Relaxed structures: KCoNiIn9

Biaxial strain was applied to KCoNiIn9 in the (10-10) plane. Positive strain is tensile. The atoms and the rest of the lattice relaxed, so that the only stress is the imposed one.

KCoNiIn9 (P-6m2), -2.4% biaxial strain in the (10-10) plane, relaxed in PBEsol (Quantum ESPRESSO):
{"group": "Amm2", "cell": {"a": 4.165, "b": 8.444, "c": 15.291}, "sites": [["Co", "2a", 0, 0, 0.3363], ["In", "2a", 0, 0, 0.4997], ["In", "2b", 0.5, 0, 0.212], ["In", "2b", 0.5, 0, 0.7914], ["In", "4d", 0, 0.2499, 0.2502], ["In", "4e", 0.5, 0.1887, 0.3955], ["In", "4e", 0.5, 0.1934, 0.6029], ["K", "2a", 0, 0, 0], ["Ni", "2a", 0, 0, 0.6635]]}

KCoNiIn9 (P-6m2), -2.4% biaxial strain in the (10-10) plane, relaxed in PBE (SIESTA):
{"group": "Amm2", "cell": {"a": 4.26, "b": 8.638, "c": 15.648}, "sites": [["Co", "2a", 0, 0, 0.3364], ["In", "2a", 0, 0, 0.4998], ["In", "2b", 0.5, 0, 0.2121], ["In", "2b", 0.5, 0, 0.7917], ["In", "4d", 0, 0.2499, 0.2502], ["In", "4e", 0.5, 0.1886, 0.3955], ["In", "4e", 0.5, 0.194, 0.6028], ["K", "2a", 0, 0, 0.9995], ["Ni", "2a", 0, 0, 0.6635]]}

KCoNiIn9 (P-6m2), -1.2% biaxial strain in the (10-10) plane, relaxed in PBEsol (Quantum ESPRESSO):
{"group": "Amm2", "cell": {"a": 4.216, "b": 8.548, "c": 15.127}, "sites": [["Co", "2a", 0, 0, 0.3348], ["In", "2a", 0, 0, 0.4997], ["In", "2b", 0.5, 0, 0.2114], ["In", "2b", 0.5, 0, 0.792], ["In", "4d", 0, 0.2497, 0.2502], ["In", "4e", 0.5, 0.1863, 0.3951], ["In", "4e", 0.5, 0.1912, 0.6033], ["K", "2a", 0, 0, 0.9998], ["Ni", "2a", 0, 0, 0.6651]]}

KCoNiIn9 (P-6m2), -1.2% biaxial strain in the (10-10) plane, relaxed in PBE (SIESTA):
{"group": "Amm2", "cell": {"a": 4.312, "b": 8.744, "c": 15.492}, "sites": [["Co", "2a", 0, 0, 0.3348], ["In", "2a", 0, 0, 0.4997], ["In", "2b", 0.5, 0, 0.2113], ["In", "2b", 0.5, 0, 0.7923], ["In", "4d", 0, 0.2499, 0.2501], ["In", "4e", 0.5, 0.1865, 0.3951], ["In", "4e", 0.5, 0.1914, 0.6032], ["K", "2a", 0, 0, 0], ["Ni", "2a", 0, 0, 0.6649]]}

KCoNiIn9 (P-6m2), +1.2% biaxial strain in the (10-10) plane, relaxed in PBEsol (Quantum ESPRESSO):
{"group": "Amm2", "cell": {"a": 4.319, "b": 8.756, "c": 14.849}, "sites": [["Co", "2a", 0, 0, 0.6682], ["In", "2a", 0, 0, 0.5003], ["In", "2b", 0.5, 0, 0.2069], ["In", "2b", 0.5, 0, 0.7901], ["In", "4d", 0, 0.2496, 0.7499], ["In", "4e", 0.5, 0.1821, 0.6057], ["In", "4e", 0.5, 0.1865, 0.3958], ["K", "2a", 0, 0, 0.9998], ["Ni", "2a", 0, 0, 0.3318]]}

KCoNiIn9 (P-6m2), +1.2% biaxial strain in the (10-10) plane, relaxed in PBE (SIESTA):
{"group": "Amm2", "cell": {"a": 4.417, "b": 8.956, "c": 15.195}, "sites": [["Co", "2a", 0, 0, 0.6681], ["In", "2a", 0, 0, 0.5002], ["In", "2b", 0.5, 0, 0.2067], ["In", "2b", 0.5, 0, 0.7901], ["In", "4d", 0, 0.2495, 0.75], ["In", "4e", 0.5, 0.1823, 0.6056], ["In", "4e", 0.5, 0.1871, 0.396], ["K", "2a", 0, 0, 0.9999], ["Ni", "2a", 0, 0, 0.3318]]}

KCoNiIn9 (P-6m2), +2.4% biaxial strain in the (10-10) plane, relaxed in PBEsol (Quantum ESPRESSO):
{"group": "Amm2", "cell": {"a": 4.37, "b": 8.859, "c": 14.726}, "sites": [["Co", "2a", 0, 0, 0.6698], ["In", "2a", 0, 0, 0.5004], ["In", "2b", 0.5, 0, 0.2062], ["In", "2b", 0.5, 0, 0.7907], ["In", "4d", 0, 0.2496, 0.75], ["In", "4e", 0.5, 0.1803, 0.6061], ["In", "4e", 0.5, 0.1845, 0.3954], ["K", "2a", 0, 0, 0.9994], ["Ni", "2a", 0, 0, 0.3304]]}

KCoNiIn9 (P-6m2), +2.4% biaxial strain in the (10-10) plane, relaxed in PBE (SIESTA):
{"group": "Amm2", "cell": {"a": 4.469, "b": 9.062, "c": 15.062}, "sites": [["Co", "2a", 0, 0, 0.6699], ["In", "2a", 0, 0, 0.5005], ["In", "2b", 0.5, 0, 0.2059], ["In", "2b", 0.5, 0, 0.7907], ["In", "4d", 0, 0.2497, 0.75], ["In", "4e", 0.5, 0.1805, 0.606], ["In", "4e", 0.5, 0.1851, 0.3955], ["K", "2a", 0, 0, 0.9993], ["Ni", "2a", 0, 0, 0.3306]]}

KCoNiIn9 (P-6m2), +2.4% biaxial strain in the (10-10) plane, other dimensions held, relaxed in PBEsol (Quantum ESPRESSO):
{"group": "Amm2", "cell": {"a": 4.37, "b": 8.859, "c": 14.985}, "sites": [["Co", "2a", 0, 0, 0.6684], ["In", "2a", 0, 0, 0.5003], ["In", "2b", 0.5, 0, 0.2081], ["In", "2b", 0.5, 0, 0.7889], ["In", "4d", 0, 0.2495, 0.7499], ["In", "4e", 0.5, 0.1802, 0.6062], ["In", "4e", 0.5, 0.1846, 0.3952], ["K", "2a", 0, 0, 0.9999], ["Ni", "2a", 0, 0, 0.3317]]}

KCoNiIn9 (P-6m2), +2.4% biaxial strain in the (10-10) plane, other dimensions held, relaxed in PBE (SIESTA):
{"group": "Amm2", "cell": {"a": 4.469, "b": 9.062, "c": 15.328}, "sites": [["Co", "2a", 0, 0, 0.6685], ["In", "2a", 0, 0, 0.5004], ["In", "2b", 0.5, 0, 0.2076], ["In", "2b", 0.5, 0, 0.789], ["In", "4d", 0, 0.2496, 0.7499], ["In", "4e", 0.5, 0.1804, 0.6061], ["In", "4e", 0.5, 0.1851, 0.3954], ["K", "2a", 0, 0, 0.9996], ["Ni", "2a", 0, 0, 0.3318]]}
